Relaxed structures: Li2SrGeS4

In Li2SrGeS4, a fraction x of the Li atoms was replaced by Na. Every composition used one cell of 8 atoms with 2 of these sites, and the atoms and the lattice relaxed.

NaLiSrGeS4 (I-4), relaxed in LDA (GPAW):
{"group": "I-4", "cell": {"a": 6.708, "c": 7.43}, "sites": [["Ge", "2b", 0, 0, 0.5], ["Li", "2d", 0, 0.5, 0.75], ["Na", "2c", 0, 0.5, 0.25], ["S", "8g", 0.1773, 0.2091, 0.6662], ["Sr", "2a", 0, 0, 0]]}

NaLiSrGeS4 (I-4), relaxed in r2SCAN (GPAW):
{"group": "I-4", "cell": {"a": 6.828, "c": 7.665}, "sites": [["Ge", "2b", 0, 0, 0.5], ["Li", "2d", 0, 0.5, 0.75], ["Na", "2c", 0, 0.5, 0.25], ["S", "8g", 0.1745, 0.2053, 0.6626], ["Sr", "2a", 0, 0, 0]]}

Na2SrGeS4 (I-42m), unstable to distortion according to a learned potential, relaxed in LDA (GPAW):
{"group": "I-42m", "cell": {"a": 7.032, "c": 7.301}, "sites": [["Ge", "2b", 0, 0, 0.5], ["Na", "4d", 0, 0.5, 0.25], ["S", "8i", 0.184, 0.184, 0.6714], ["Sr", "2a", 0, 0, 0]]}

Na2SrGeS4 (I-42m), unstable to distortion according to a learned potential, relaxed in r2SCAN (GPAW):
{"group": "I-42m", "cell": {"a": 7.171, "c": 7.504}, "sites": [["Ge", "2b", 0, 0, 0.5], ["Na", "4d", 0, 0.5, 0.25], ["S", "8i", 0.1804, 0.1804, 0.6686], ["Sr", "2a", 0, 0, 0]]}
